Relaxed structures: InAlO3

One point defect at a time was put into InAlO3: O vacancy; In-on-Al antisite; In vacancy. The perfect cell has 40 atoms. Its lattice was held, and the atoms relaxed.

A neutral O vacancy in InAlO3 (R3c), 40-atom cell, relaxed in PBE (VASP):
39
Lattice="0 -6.003 -4.5055 -5.1988 -3.0015 4.5055 -5.1988 3.0015 -4.5055" pbc="T T T"
In -5.264 -3 -7.258
O -4.621 -4.446 -5.564
O -4.17 -1.776 -5.555
O -6.706 -2.724 -5.548
In -7.792 -4.478 -5.078
In -2.558 -4.526 -4.979
In -5.191 0.007 -4.996
Al -5.17 -3.01 -4.276
O -3.117 -5.965 -3.278
O -8.407 -5.921 -3.308
O -6.271 -4.287 -3.342
O -1.054 -4.212 -3.289
O -8.722 -3.291 -3.261
O -3.582 -3.314 -3.288
O -5.719 -1.457 -3.305
O -3.61 0.248 -3.336
O -6.182 1.168 -3.271
In -7.782 -1.461 -2.755
In -5.161 -6.01 -2.719
In -2.588 -1.514 -2.704
Al -7.82 -4.605 -2.118
Al -2.626 -4.477 -1.983
Al -5.168 -0.009 -1.995
O -6.748 -5.731 -1.054
O -4.653 -7.461 -1.017
O -4.213 -4.805 -1.014
O -2.053 -2.97 -1.008
O -9.243 -1.293 -1.032
O -4.128 -1.26 -1.039
O -6.801 -0.318 -1.016
O -1.568 -0.327 -1.014
In -5.555 -3.01 -0.725
Al -2.655 -1.548 0.24
Al -5.17 -5.961 0.257
Al -7.808 -1.395 0.336
O -5.736 -4.465 1.251
O -3.671 -2.732 1.264
O -6.232 -1.764 1.273
Al -5.184 -3.006 2.438
